Relaxed structures: HfFeIr2Co2Ga2

Superlattices of HfFeIr2Co2Ga2 and HfFeIr2Co2Al2 were built with (100) interfaces. Each has n planes of Ga and then n of Al, and n was varied. Each stands free: its atoms and lattice relaxed, so the two kinds of layer share one in-plane lattice. The two pure crystals are given unstrained, in the same structure.

HfFeIr2Co2AlGa (P-4m2), 1 + 1 superlattice, spin-polarized, relaxed in r2SCAN:
{"group": "P-4m2", "cell": {"a": 4.293, "c": 6.005}, "sites": [["Al", "1b", 0.5, 0.5, 0], ["Co", "2g", 0, 0.5, 0.7296], ["Fe", "1c", 0.5, 0.5, 0.5], ["Ga", "1d", 0, 0, 0.5], ["Hf", "1a", 0, 0, 0], ["Ir", "2g", 0, 0.5, 0.2575]]}

HfFeIr2Co2AlGa (P-4m2), 1 + 1 superlattice, spin-polarized, relaxed in HSE06:
{"group": "P-4m2", "cell": {"a": 4.311, "c": 6.035}, "sites": [["Al", "1b", 0.5, 0.5, 0], ["Co", "2g", 0, 0.5, 0.7315], ["Fe", "1c", 0.5, 0.5, 0.5], ["Ga", "1d", 0, 0, 0.5], ["Hf", "1a", 0, 0, 0], ["Ir", "2g", 0, 0.5, 0.2565]]}

HfFeIr2Co2AlGa (Pm), 2 + 2 superlattice, spin-polarized, relaxed in r2SCAN:
{"group": "Pm", "cell": {"a": 6.07, "b": 4.266, "c": 8.533, "beta": 90.01}, "sites": [["Al", "1a", 0.5005, 0, 0.4985], ["Al", "1b", 0.0006, 0.5, 0.25], ["Co", "1a", 0.27, 0, 0.2505], ["Co", "1a", 0.2731, 0, 0.7494], ["Co", "1b", 0.7276, 0.5, 0.0009], ["Co", "1b", 0.7293, 0.5, 0.4993], ["Fe", "1b", 0.4996, 0.5, 0.7493], ["Fe", "1b", 0.5004, 0.5, 0.2508], ["Ga", "1a", 0.4997, 0, 0.0014], ["Ga", "1b", 0.9995, 0.5, 0.7501], ["Hf", "1a", 0.0008, 0, 0.5017], ["Hf", "1a", 0.9992, 0, 0.9982], ["Ir", "1a", 0.7366, 0, 0.7484], ["Ir", "1a", 0.7438, 0, 0.2514], ["Ir", "1b", 0.2582, 0.5, 0.0013], ["Ir", "1b", 0.2613, 0.5, 0.4989]]}

HfFeIr2Co2AlGa (Pm), 2 + 2 superlattice, spin-polarized, relaxed in HSE06:
{"group": "Pm", "cell": {"a": 6.088, "b": 4.289, "c": 8.579, "beta": 90.01}, "sites": [["Al", "1a", 0.5007, 0, 0.4987], ["Al", "1b", 0.0007, 0.5, 0.2501], ["Co", "1a", 0.2685, 0, 0.2506], ["Co", "1a", 0.2714, 0, 0.7492], ["Co", "1b", 0.7294, 0.5, 0.001], ["Co", "1b", 0.7307, 0.5, 0.4992], ["Fe", "1b", 0.4997, 0.5, 0.7494], ["Fe", "1b", 0.5003, 0.5, 0.2507], ["Ga", "1a", 0.4994, 0, 0.0011], ["Ga", "1b", 0.9995, 0.5, 0.75], ["Hf", "1a", 0.0008, 0, 0.5013], ["Hf", "1a", 0.9991, 0, 0.9987], ["Ir", "1a", 0.7378, 0, 0.7482], ["Ir", "1a", 0.7444, 0, 0.2515], ["Ir", "1b", 0.2568, 0.5, 0.0016], ["Ir", "1b", 0.2608, 0.5, 0.4987]]}

HfFeIr2Co2Al2 (P-4m2), spin-polarized, relaxed in r2SCAN:
{"group": "P-4m2", "cell": {"a": 4.267, "c": 6.055}, "sites": [["Al", "1b", 0.5, 0.5, 0], ["Al", "1d", 0, 0, 0.5], ["Co", "2g", 0, 0.5, 0.2704], ["Fe", "1c", 0.5, 0.5, 0.5], ["Hf", "1a", 0, 0, 0], ["Ir", "2g", 0, 0.5, 0.7405]]}

HfFeIr2Co2Al2 (P-4m2), spin-polarized, relaxed in HSE06:
{"group": "P-4m2", "cell": {"a": 4.287, "c": 6.069}, "sites": [["Al", "1b", 0.5, 0.5, 0], ["Al", "1d", 0, 0, 0.5], ["Co", "2g", 0, 0.5, 0.269], ["Fe", "1c", 0.5, 0.5, 0.5], ["Hf", "1a", 0, 0, 0], ["Ir", "2g", 0, 0.5, 0.7413]]}
